Relaxed structures: BaSnCuSe3

In BaSnCuSe3, every Ba atom was replaced by Sr or Pb. Each began in the structure of BaSnCuSe3, and the atoms and the lattice relaxed within its symmetry.

SrSnCuSe3 (P21/m), relaxed in PBEsol (VASP):
{"group": "P2_1/m", "cell": {"a": 8.634, "b": 4.045, "c": 8.749, "beta": 103.63}, "sites": [["Cu", "2e", 0.0702, 0.75, 0.5767], ["Se", "2e", 0.1118, 0.75, 0.8662], ["Se", "2e", 0.2177, 0.25, 0.5223], ["Se", "2e", 0.433, 0.25, 0.186], ["Sn", "2e", 0.3429, 0.25, 0.8528], ["Sr", "2e", 0.1736, 0.75, 0.2372]]}

PbSnCuSe3 (P21/m), relaxed in PBEsol (VASP):
{"group": "P2_1/m", "cell": {"a": 8.646, "b": 3.981, "c": 8.699, "beta": 103.31}, "sites": [["Cu", "2e", 0.0752, 0.75, 0.5611], ["Pb", "2e", 0.1756, 0.75, 0.2192], ["Se", "2e", 0.1068, 0.75, 0.8593], ["Se", "2e", 0.2194, 0.25, 0.5159], ["Se", "2e", 0.4364, 0.25, 0.1852], ["Sn", "2e", 0.3395, 0.25, 0.8504]]}

PbSnCuSe3 (P21/m), held on the lattice of BaSnCuSe3, relaxed in r2SCAN (VASP):
{"group": "P2_1/m", "cell": {"a": 8.91, "b": 4.193, "c": 9.077, "beta": 105.81}, "sites": [["Cu", "2e", 0.0763, 0.75, 0.5438], ["Pb", "2e", 0.2036, 0.75, 0.1977], ["Se", "2e", 0.1134, 0.75, 0.8615], ["Se", "2e", 0.2095, 0.25, 0.5256], ["Se", "2e", 0.4358, 0.25, 0.1829], ["Sn", "2e", 0.3264, 0.25, 0.8484]]}

PbSnCuSe3 (P21/m), held on the lattice of BaSnCuSe3, relaxed in PBEsol (VASP):
{"group": "P2_1/m", "cell": {"a": 8.809, "b": 4.134, "c": 8.948, "beta": 105.42}, "sites": [["Cu", "2e", 0.0765, 0.75, 0.553], ["Pb", "2e", 0.1757, 0.75, 0.2001], ["Se", "2e", 0.1046, 0.75, 0.8543], ["Se", "2e", 0.211, 0.25, 0.5173], ["Se", "2e", 0.4363, 0.25, 0.1781], ["Sn", "2e", 0.3394, 0.25, 0.8464]]}
